Relaxed structures: KNbO3

The amount of Ni in KNbO3 was varied, by putting it in place of one Nb atom in cells of 45 and 20 atoms. In each cell the atoms and the lattice relaxed.

Ni substituting for Nb in KNbO3 (R3m), 11.1% Ni, spin-polarized, relaxed in PBEsol:
{"group": "R3", "cell": {"a": 9.693, "c": 20.563}, "sites": [["K", "3a", 0, 0, 0.0026], ["K", "3a", 0, 0, 0.3361], ["K", "3a", 0, 0, 0.6693], ["K", "9b", 0.0004, 0.6681, 0.8916], ["K", "9b", 0.0014, 0.3343, 0.1137], ["Nb", "3a", 0, 0, 0.5003], ["Nb", "3a", 0, 0, 0.8383], ["Nb", "9b", 0.0057, 0.3243, 0.2786], ["Nb", "9b", 0.0147, 0.6724, 0.7267], ["Ni", "3a", 0, 0, 0.1693], ["O", "9b", 0.0009, 0.5044, 0.0029], ["O", "9b", 0.0011, 0.8334, 0.7805], ["O", "9b", 0.0016, 0.1612, 0.2232], ["O", "9b", 0.0017, 0.1688, 0.8914], ["O", "9b", 0.1612, 0.1595, 0.1155], ["O", "9b", 0.1632, 0.3342, 0.6691], ["O", "9b", 0.1662, 0.6683, 0.114], ["O", "9b", 0.1667, 0.3334, 0.0027], ["O", "9b", 0.1668, 0.4989, 0.2249]]}

Ni substituting for Nb in KNbO3 (R3m), 25% Ni, spin-polarized, relaxed in PBEsol:
{"group": "R3m", "cell": {"a": 11.115, "c": 6.807}, "sites": [["K", "3a", 0, 0, 0.9921], ["K", "9b", 0, 0.5, 0.9919], ["Nb", "9b", 0.0001, 0.5001, 0.4919], ["Ni", "3a", 0, 0, 0.4919], ["O", "9b", 0.0821, 0.1642, 0.6562], ["O", "9b", 0.1641, 0.082, 0.3279], ["O", "18c", 0, 0.25, 0.992]]}
